Relaxed structures: FeNi3B4

In FeNi3B4, every Ni atom was replaced by Co, Pd or Pt. Each began in the structure of FeNi3B4, and the atoms and the lattice relaxed within its symmetry.

FeNi3B4 (Pmm2), spin-polarized, relaxed in LDA (GPAW):
{"group": "Pmm2", "cell": {"a": 2.846, "b": 2.953, "c": 7.226}, "sites": [["B", "1a", 0, 0, 0.4264], ["B", "1b", 0, 0.5, 0.5685], ["B", "1c", 0.5, 0, 0.9342], ["B", "1d", 0.5, 0.5, 0.0725], ["Fe", "1a", 0, 0, 0.1407], ["Ni", "1b", 0, 0.5, 0.8527], ["Ni", "1c", 0.5, 0, 0.6485], ["Ni", "1d", 0.5, 0.5, 0.3566]]}

FeCo3B4 (Pmm2), spin-polarized, relaxed in LDA (GPAW):
{"group": "Pmm2", "cell": {"a": 2.766, "b": 3.014, "c": 7.135}, "sites": [["B", "1a", 0, 0, 0.4259], ["B", "1b", 0, 0.5, 0.574], ["B", "1c", 0.5, 0, 0.9262], ["B", "1d", 0.5, 0.5, 0.073], ["Co", "1b", 0, 0.5, 0.8598], ["Co", "1c", 0.5, 0, 0.639], ["Co", "1d", 0.5, 0.5, 0.3633], ["Fe", "1a", 0, 0, 0.1387]]}

FePd3B4 (Pmm2), spin-polarized, relaxed in LDA (GPAW):
{"group": "Pmm2", "cell": {"a": 3.058, "b": 3.191, "c": 7.629}, "sites": [["B", "1a", 0, 0, 0.5821], ["B", "1b", 0, 0.5, 0.038], ["B", "1c", 0.5, 0, 0.4414], ["B", "1d", 0.5, 0.5, 0.9277], ["Fe", "1a", 0, 0, 0.8601], ["Pd", "1b", 0, 0.5, 0.3517], ["Pd", "1c", 0.5, 0, 0.1431], ["Pd", "1d", 0.5, 0.5, 0.6558]]}

FePt3B4 (Pmm2), held on the lattice of FeNi3B4, relaxed in PBEsol (VASP):
{"group": "Pmm2", "cell": {"a": 2.87, "b": 2.978, "c": 7.307}, "sites": [["B", "1a", 0, 0, 0.4139], ["B", "1b", 0, 0.5, 0.5628], ["B", "1c", 0.5, 0, 0.9571], ["B", "1d", 0.5, 0.5, 0.0742], ["Fe", "1a", 0, 0, 0.14], ["Pt", "1b", 0, 0.5, 0.8616], ["Pt", "1c", 0.5, 0, 0.6497], ["Pt", "1d", 0.5, 0.5, 0.3407]]}

FePt3B4 (Pmm2), held on the lattice of FeNi3B4, relaxed in LDA (GPAW):
{"group": "Pmm2", "cell": {"a": 2.846, "b": 2.953, "c": 7.226}, "sites": [["B", "1a", 0, 0, 0.4141], ["B", "1b", 0, 0.5, 0.5625], ["B", "1c", 0.5, 0, 0.9575], ["B", "1d", 0.5, 0.5, 0.074], ["Fe", "1a", 0, 0, 0.14], ["Pt", "1b", 0, 0.5, 0.8614], ["Pt", "1c", 0.5, 0, 0.6499], ["Pt", "1d", 0.5, 0.5, 0.3406]]}
